Ni3ZnSi (Pm-3m)

This crystal was built from Ni3ZnC (Pm-3m) by replacing C by Si.

The geometry is from PBE (GPAW, 850 eV cutoff) under symmetry constraints. Values from the machine-learned potential SevenNet-0 and LDA (VASP) follow a separate relaxation.

Computing times, on virtual CPUs of a shared server
Method | k-points | One run
PBE (GPAW) | 11×11×11 | 3.7 min on 2 CPUs
LDA (VASP) | 11×11×11 | not given
rSCAN (VASP) | 11×11×11 | not given
SevenNet-0 | n/a | under 1 s on 1 CPU
One run is the wall time to compute the 5-atom cell from scratch, at fixed geometry with those k-points, plus any analysis of its bands, orbitals and charges, which differs between methods.

A machine-learned potential finds that this structure, once disturbed, distorts and gains at least 555 meV per atom. The density of states is a broadened average over interpolated bands, and can be 20% or more from the value at the Fermi level itself. The properties listed below are for a state with no moment on Ni.

The crystal is cubic (Pm-3m). Its primitive cell in fractional coordinates:
a, b, c = 4.192, 4.192, 4.192 Å; α, β, γ = 90°, 90°, 90°
Si 0.5 0.5 0.5
Ni 0 0.5 0.5
Ni 0.5 0.5 0
Ni 0.5 0 0.5
Zn 0 0 0

Method | Formation energy (eV/atom) | Volume per atom (Å³) | Density of states at E_F (states/eV per atom)
PBE | 0.293 | 14.73 | 0.60
SevenNet-0 | 0.339 | 16.18 | n/a
LDA | 0.349 | 13.64 | 0.53

It has no band gap in PBE, and the states at the Fermi level are mainly Ni d.

At 0 K, LDA finds it unstable against strain. In PBE it is unstable against its elements.